Relaxed structures: CrSi

A uniaxial stress strained CrSi along [111]. Positive strain is tensile. The atoms and the rest of the lattice relaxed, so that the only stress is the imposed one.

CrSi (P213), relaxed in PBEsol (VASP):
{"group": "P2_13", "cell": {"a": 4.548}, "sites": [["Cr", "4a", 0.138, 0.138, 0.138], ["Si", "4a", 0.1522, 0.3478, 0.6522]]}

CrSi (P213), +0.5% uniaxial strain along [111], relaxed in PBEsol (VASP):
{"group": "R3", "cell": {"a": 6.423, "c": 7.916}, "sites": [["Cr", "3a", 0, 0, 0.8622], ["Cr", "9b", 0.0924, 0.6839, 0.0461], ["Si", "3a", 0, 0, 0.1519], ["Si", "9b", 0.0365, 0.2678, 0.6159]]}

CrSi (P213), +1% uniaxial strain along [111], relaxed in PBEsol (VASP):
{"group": "R3", "cell": {"a": 6.415, "c": 7.955}, "sites": [["Cr", "3a", 0, 0, 0.8623], ["Cr", "9b", 0.0928, 0.6838, 0.0462], ["Si", "3a", 0, 0, 0.1516], ["Si", "9b", 0.0366, 0.2675, 0.6158]]}

CrSi (P213), +1.5% uniaxial strain along [111], relaxed in PBEsol (VASP):
{"group": "R3", "cell": {"a": 6.408, "c": 7.995}, "sites": [["Cr", "3a", 0, 0, 0.8624], ["Cr", "9b", 0.0933, 0.6837, 0.0463], ["Si", "3a", 0, 0, 0.1514], ["Si", "9b", 0.0368, 0.2673, 0.6158]]}

CrSi (P213), +1.5% uniaxial strain along [111], other dimensions held, relaxed in PBEsol (VASP):
{"group": "R3", "cell": {"a": 6.431, "c": 7.995}, "sites": [["Cr", "3a", 0, 0, 0.8625], ["Cr", "9b", 0.0929, 0.6835, 0.0462], ["Si", "3a", 0, 0, 0.1516], ["Si", "9b", 0.0368, 0.2675, 0.6158]]}
